Relaxed structures: Mg3Zn2HgO6

In Mg3Zn2HgO6, one O atom in 18 (site 2 of 3) was replaced by N, F or Cl. All runs used one cell of 36 atoms, in which the atoms and the lattice relaxed.

N substituting for O (site 2 of 3) in Mg3Zn2HgO6 (C2), 1 in 18, spin-polarized, relaxed in PBEsol:
36
Lattice="-6.7154 -3.3444 -0.022 -0.0001 -6.6581 4.4911 -3.342 6.6881 4.5343" pbc="T T T"
O -6.907 -1.725 1.003
O -3.179 -1.669 1.054
Zn -5.099 -5.065 2.249
Hg -5.053 -1.639 2.248
Zn -1.62 -1.61 2.26
Zn -1.704 1.626 2.279
O -5.001 -6.699 3.365
O -8.401 -0.127 3.419
O -1.657 0.001 3.422
O -4.999 3.356 3.443
O -5.063 -3.53 3.485
O -1.695 -3.138 3.504
O -5.03 0.229 3.515
Mg -6.683 -6.738 4.427
Mg -3.359 -6.654 4.501
Mg -6.724 -3.273 4.517
Mg -3.385 -3.347 4.522
Mg -6.745 0.034 4.499
Mg -3.333 0.038 4.508
Mg -6.703 3.374 4.487
Mg -3.336 3.372 4.524
Mg -3.353 6.631 4.532
O -3.601 -1.645 5.531
O -6.927 1.707 5.525
N -6.44 -5.067 5.608
O -3.3 -5.003 5.619
O -6.705 -1.623 5.604
O -10.052 1.652 5.642
O -3.155 1.7 5.556
Hg -8.329 -4.992 6.493
Hg -5.051 1.701 6.744
Zn -4.914 -4.896 6.761
Zn -5.114 -1.693 6.779
Zn -8.326 -1.627 6.756
O -8.401 -3.15 7.979
O -5.035 -0.153 7.991

F substituting for O (site 2 of 3) in Mg3Zn2HgO6 (C2), 1 in 18, relaxed in PBEsol:
36
Lattice="-6.677 -3.3416 0.0056 -0.0036 -6.6839 4.5811 -3.342 6.6823 4.5815" pbc="T T T"
Mg -0.026 -0.009 0.046
O -3.135 -1.67 1.049
O -6.895 -1.646 1.029
Zn -5.049 -5.069 2.286
Hg -4.996 -1.681 2.283
Zn -1.613 -1.625 2.285
Zn -1.708 1.609 2.291
Zn -4.761 1.724 2.41
O -4.989 3.337 3.447
O -4.984 -6.69 3.45
O -5.023 -3.553 3.54
O -8.364 -0.211 3.54
O -1.661 -0.014 3.45
O -1.668 -3.109 3.582
O -5.027 0.211 3.561
Mg -6.648 -6.731 4.509
Mg -6.687 -3.284 4.531
Mg -3.332 -6.699 4.569
Mg -3.353 -3.374 4.581
Mg -6.699 -0.022 4.601
Mg -3.319 0.007 4.569
Mg -3.347 3.341 4.624
Mg -6.652 3.356 4.57
F -6.439 -5.014 5.535
O -3.588 -1.678 5.563
O -6.9 1.676 5.584
O -3.16 1.663 5.635
O -3.335 -5.041 5.697
O -6.679 -1.699 5.708
O -10.007 1.658 5.721
Zn -5.078 -1.712 6.869
Zn -8.302 -1.616 6.861
Hg -5.041 1.684 6.873
Hg -8.569 -4.982 7.023
O -5.006 -0.196 8.109
O -8.36 -3.092 8.173

Cl substituting for O (site 2 of 3) in Mg3Zn2HgO6 (C2), 1 in 18, relaxed in PBEsol:
36
Lattice="-6.716 -3.3797 -0.0168 -0.0005 -6.7352 4.6184 -3.3346 6.7358 4.6197" pbc="T T T"
Mg -0.041 -0.065 0.075
O -6.928 -1.729 1.003
O -3.15 -1.652 1.038
Zn -5.074 -5.099 2.3
Hg -5.012 -1.613 2.26
Zn -1.64 -1.643 2.308
Zn -1.708 1.657 2.28
Zn -4.64 1.758 2.524
O -4.976 -6.766 3.414
O -1.682 0.009 3.431
O -5.027 -3.546 3.503
O -1.706 -3.192 3.527
O -4.954 3.384 3.53
O -8.391 -0.252 3.585
O -4.986 0.22 3.639
Mg -6.708 -7.041 4.305
Mg -6.711 -3.09 4.37
Mg -3.348 -6.732 4.592
Mg -3.372 -3.4 4.581
Mg -6.706 0.028 4.62
Mg -3.289 -0.021 4.634
Mg -6.667 3.416 4.605
Mg -3.326 3.337 4.731
O -3.588 -1.72 5.61
O -6.941 1.721 5.592
Cl -6.573 -5.082 5.747
O -3.316 -5.057 5.726
O -6.666 -1.658 5.722
O -3.128 1.637 5.715
O -10.038 1.634 5.786
Zn -8.275 -1.669 6.88
Zn -5.088 -1.745 6.928
Hg -5.085 1.615 6.865
Hg -8.778 -5.039 7.207
O -8.398 -3.106 8.246
O -5.003 -0.216 8.174
